Computed properties of Hf3Au2 (I4/mmm)

Hf3Au2 was derived from Nb3Au2 (I4/mmm) by replacing Nb by Ta, then replacing Ta by Hf.

Method
Structure relaxed by r2SCAN in our DFT code. Relaxed separately: the hybrid HSE06 (our DFT code), PBEsol (our DFT code) and the machine-learned potential PET-OMAD-S.

Computing times, on virtual CPUs of a shared AMD EPYC server
Method | k-points | One run
r2SCAN (our DFT code) | 10×10×10 | 56 s on 1 CPU
r2SCAN (VASP) | 10×10×10 | not given
PBEsol (our DFT code) | 10×10×10 | 34 s on 1 CPU
r2SCAN+SOC (our DFT code) | 10×10×10 | 82 s on 2 CPUs
mBEEF (VASP) | 10×10×10 | not given
HSE06 (our DFT code) | 8×8×8 | 40 s on 8 CPUs
PET-OMAD-S | n/a | under 1 s on 1 CPU
One run is the wall time to compute the 5-atom cell from scratch, at fixed geometry with those k-points, plus any analysis of its bands, orbitals and charges, which differs between methods.

HSE06 tends to make a metal's bands too wide and its moments too large, so a GGA is often nearer to measurement. The density of states is a broadened average over interpolated bands, and can be 20% or more from the value at the Fermi level itself.

Structure
Tetragonal, I4/mmm (No. 139), with a = 3.464 Å, c = 16.680 Å
Hf 2a (0, 0, 0), 4e (0, 0, 0.3845)
Au 4e (0, 0, 0.2009)

Properties
Formation energy (eV/atom): r2SCAN gives −0.408, HSE06 gives −0.380, PBEsol gives −0.404, PET-OMAD-S gives −0.424
Volume per atom (Å³): r2SCAN gives 20.01, HSE06 gives 20.27, PBEsol gives 19.44, PET-OMAD-S gives 19.50
Bulk modulus (GPa): HSE06 gives 132, PBEsol gives 138, PET-OMAD-S gives 126
Density of states at E_F (states/eV per atom): r2SCAN gives 1.01, HSE06 gives 0.82, PBEsol gives 1.03
Shear modulus (GPa): HSE06 gives 59, PBEsol gives 59, PET-OMAD-S gives 57
Debye temperature from elasticity (K): HSE06 gives 241, PBEsol gives 238, PET-OMAD-S gives 235
Highest phonon at Γ (cm⁻¹): r2SCAN gives 146, HSE06 gives 140, PBEsol gives 151, PET-OMAD-S gives 142

It has no band gap in r2SCAN, and the states at the Fermi level are mainly Hf d. It has none in HSE06 either.

Stability
At 0 K, r2SCAN finds no imaginary vibration at the zone centre, though PET-OMAD-S finds it unstable, with imaginary vibration in a supercell of 80 atoms (down to 36i cm⁻¹).